Relaxed structures: Ti8C5

One point defect at a time was put into Ti8C5: C vacancy (site 1 of 3); C vacancy (site 3 of 3); Ti interstitial. The perfect cell has 26 atoms. Its lattice was held, and the atoms relaxed.

A neutral Ti interstitial in Ti8C5 (R-3m), 26-atom cell, relaxed in PBEsol (VASP):
27
Lattice="-6.0764 0 0 3.0382 -5.2623 0 -3.0382 -1.7541 9.8194" pbc="T T T"
C -3.044 -5.259 0.038
Ti 0.112 -3.573 1.246
Ti -2.994 -3.591 1.309
Ti -4.5 -0.91 1.252
Ti -1.425 -0.874 1.309
C -1.436 -4.525 2.367
C -5.914 -1.757 2.367
C -4.483 -4.428 2.498
C -2.946 -1.807 2.556
Ti -1.228 -2.799 3.294
Ti -2.965 -5.304 3.609
Ti 0.068 -5.238 3.649
Ti -4.544 -2.702 3.649
C -0.082 -3.461 4.953
Ti -2.242 -2.213 5.045
Ti -4.72 -4.292 6.29
Ti -1.585 -4.344 6.293
Ti -6.144 -1.718 6.293
Ti -3.444 -1.52 6.527
C -1.698 -2.528 7.32
C -3.142 -5.202 7.458
C -6.203 -5.085 7.566
C -4.774 -2.611 7.566
Ti -4.7 -6.088 8.586
Ti -6.279 -3.391 8.625
Ti -3.154 -3.411 8.586
Ti -1.604 -6.091 8.707
